Crystal record: As4MnOs2O14 (P-1)

The starting structure is that of CuRu2P4O14 (P-1), with Cu replaced by Mn, Ru replaced by Os, and P replaced by As.

VASP relaxed the atoms and the lattice in PBE+U, with PBE PAW potentials (O, Mn_pv, As, Os), a 520 eV cutoff, Gaussian smearing of 0.05 eV, U = 3.9 eV on Mn d and 5×4×3 k-points along the computed cell's own vectors. r2SCAN was run once at that geometry, with no U, from the same starting spins. The spins are collinear and spin–orbit coupling is left out, so no moment has an orbital part. An atom's moment is the part within a sphere round it, so the atoms' moments needn't add up to the cell's. In a test, such moments on V to Ni lay typically 0.2 to 0.4 μB from measured ordered moments. In a test, a search of spin orders like the one below ended with antiparallel spins for three in four known antiferromagnets, and with parallel ones for seven in eight ferromagnets.

Computing times, on virtual CPUs of a shared server
Method | k-points | Work | Runs | Total CPU time
PBE+U (VASP) | 5×4×3 | 1 cell of 21 atoms, relaxed | 8 | 3.3 h
r2SCAN (VASP) | 5×4×3 | 1 cell of 21 atoms, fixed geometry | 1 | 64 min
A total includes any relaxation, mostly from another method's geometry, and further runs for band edges, spin states, other properties or references, whose cells and meshes can differ.

The PBE+U formation energy is against the pure elements, each relaxed by the same method but with no U on Mn. It includes the fitted corrections of Wang et al. (2021) that the Materials Project uses: −0.687 eV for each O and −1.668 eV for each Mn. In a test on known compounds, such values lay typically 0.05 eV per atom from measured enthalpies, and over 0.18 in one case of ten. It doesn't show whether the crystal is stable against other compounds.

The crystal is triclinic (P-1). Its 21-atom cell in POSCAR format:
As4MnOs2O14
1.0
5.3117 0.012 0.22
-2.1011 6.663 0.248
0.0673 -0.0721 7.8801
O Mn As Os
14 1 4 2
Direct
0.2023 0.8413 0.1359
0.7977 0.1587 0.8641
0.4545 0.765 0.5658
0.5455 0.235 0.4342
0.1612 0.5574 0.8561
0.8388 0.4426 0.1439
0.1065 0.929 0.7498
0.8935 0.071 0.2502
0.3455 0.5424 0.2836
0.6545 0.4576 0.7164
0.7186 0.7898 0.004
0.2814 0.2102 0.996
0.1177 0.327 0.5695
0.8823 0.673 0.4305
0 0 0.5
0.3729 0.8153 0.7847
0.6271 0.1847 0.2153
0.0673 0.6188 0.2521
0.9327 0.3812 0.7479
0.5 0.5 0.5
0 0 0

Spin moments in μB, in the same order of atoms:
PBE+U: −0.01 −0.01 −0.06 −0.06 0.00 0.00 0.00 0.00 −0.06 −0.06 0.00 0.00 −0.02 −0.02 4.65 −0.01 −0.01 0.00 0.00 −1.43 −0.01
r2SCAN: −0.01 −0.01 −0.06 −0.06 0.00 0.00 0.01 0.01 −0.06 −0.06 0.00 0.00 −0.01 −0.01 4.58 0.00 0.00 0.00 0.00 −1.52 0.01

Net spin moment of the 21-atom cell: PBE+U gives 3.00 μB, r2SCAN gives 3.00 μB
Formation energy: PBE+U gives −1.485 eV/atom
Volume: PBE+U gives 13.29 Å³ per atom

In PBE+U the state given has antiparallel spins that don't cancel, and a gap at the computed k-points. Its spins started with sizes of 5 μB on Mn and 1 μB on some of the Os. The crystal was first relaxed from a start with parallel spins, and one other pattern of signs was then tried at that geometry. That lay 3 meV per atom of Mn or Os below the first state, so it was relaxed in its turn and is the one given. The first had parallel spins, with a net moment of 7.00 μB for this cell. So small a difference leaves the true order open. The relaxation kept the symmetry of the atoms and their starting spins. Any distortions of under 0.02 Å were then averaged out.